Relaxed structures: PtSn2V2S10

In PtSn2V2S10, every V atom was replaced by Nb or Ta. Each began in the structure of PtSn2V2S10, and the atoms and the lattice relaxed within its symmetry.

PtSn2V2S10 (P-3m1), spin-polarized, unstable to distortion according to a learned potential, relaxed in r2SCAN+D3(BJ) (GPAW):
{"group": "P-3m1", "cell": {"a": 3.507, "c": 28.242}, "sites": [["Pt", "1b", 0, 0, 0.5], ["S", "2d", "1/3", "2/3", 0.1417], ["S", "2d", "1/3", "2/3", 0.351], ["S", "2d", "1/3", "2/3", 0.5443], ["S", "2d", "1/3", "2/3", 0.7561], ["S", "2d", "1/3", "2/3", 0.9517], ["Sn", "2c", 0, 0, 0.2974], ["V", "2c", 0, 0, 0.0952]]}

PtSn2Ta2S10 (P-3m1), relaxed in r2SCAN+D3(BJ) (GPAW):
{"group": "P-3m1", "cell": {"a": 3.521, "c": 28.989}, "sites": [["Pt", "1b", 0, 0, 0.5], ["S", "2d", "1/3", "2/3", 0.1499], ["S", "2d", "1/3", "2/3", 0.3553], ["S", "2d", "1/3", "2/3", 0.5428], ["S", "2d", "1/3", "2/3", 0.7488], ["S", "2d", "1/3", "2/3", 0.95], ["Sn", "2c", 0, 0, 0.3033], ["Ta", "2c", 0, 0, 0.1]]}

PtSn2Ta2S10 (P-3m1), held on the lattice of PtSn2V2S10, relaxed in rev-vdW-DF2 (VASP):
{"group": "P-3m1", "cell": {"a": 3.516, "c": 27.985}, "sites": [["Pt", "1b", 0, 0, 0.5], ["S", "2d", "1/3", "2/3", 0.1525], ["S", "2d", "1/3", "2/3", 0.359], ["S", "2d", "1/3", "2/3", 0.5448], ["S", "2d", "1/3", "2/3", 0.7509], ["S", "2d", "1/3", "2/3", 0.9521], ["Sn", "2c", 0, 0, 0.3041], ["Ta", "2c", 0, 0, 0.1002]]}

PtSn2Ta2S10 (P-3m1), held on the lattice of PtSn2V2S10, relaxed in r2SCAN+D3(BJ) (GPAW):
{"group": "P-3m1", "cell": {"a": 3.507, "c": 28.231}, "sites": [["Pt", "1b", 0, 0, 0.5], ["S", "2d", "1/3", "2/3", 0.1516], ["S", "2d", "1/3", "2/3", 0.3573], ["S", "2d", "1/3", "2/3", 0.5441], ["S", "2d", "1/3", "2/3", 0.7496], ["S", "2d", "1/3", "2/3", 0.9511], ["Sn", "2c", 0, 0, 0.3039], ["Ta", "2c", 0, 0, 0.1003]]}
